Computed properties of Ba4AlInSn2P2 (Pm)

Ba4AlInSn2P2 was modelled from Ba2GaSnAs (P21/m) by replacing Ga by Al, then replacing 50% of the Al by In in an ordered pattern, then replacing As by P.

The geometry is from PBEsol (VASP, 520 eV cutoff) under symmetry constraints. Single-point runs followed with r2SCAN (GPAW) and TASK (VASP). Values from the machine-learned potential PET-OMAD-S follow a separate relaxation.

Computing times, on virtual CPUs of a shared Intel Xeon server
Method | k-points | One run
PBEsol (VASP) | 5×7×4 | not given
r2SCAN (GPAW) | 5×7×4 | 7.4 min on 8 CPUs
TASK (VASP) | 5×7×4 | not given
PET-OMAD-S | n/a | under 1 s on 1 CPU
One run is the wall time to compute the 10-atom cell from scratch, at fixed geometry with those k-points, plus any analysis of its bands, orbitals and charges, which differs between methods.

The formation energy's elemental references include orthorhombic P. TASK is a meta-GGA for band gaps, whose exchange depends strongly on the kinetic energy density, with LDA correlation.

Property | Method and value
Band gap (eV) | PBEsol gives 0.00, r2SCAN gives 0.13, TASK gives 0.54
Formation energy (eV/atom) | PBEsol gives −0.755, PET-OMAD-S gives −0.729
Volume per atom (Å³) | PBEsol gives 34.39, PET-OMAD-S gives 34.51
Bulk modulus (GPa) | PET-OMAD-S gives 23

It has no band gap in PBEsol.

At 0 K, PET-OMAD-S finds no imaginary vibration in a supercell of 40 atoms.

The crystal is monoclinic (Pm). Its primitive cell in extended XYZ format, in Å:
10
Lattice="7.9442 0 0.1195 0 4.6345 0 -2.8805 0 9.2973" pbc="T T T"
In 2.082 3.476 6.789
Al 2.967 1.159 2.551
P 4.329 3.476 7.833
P 0.86 1.159 1.645
Sn 4.364 3.476 2.92
Sn 0.524 1.159 6.486
Ba 0.277 3.476 3.683
Ba 4.784 1.159 5.718
Ba -0.901 3.476 9.051
Ba 6.033 1.159 0.408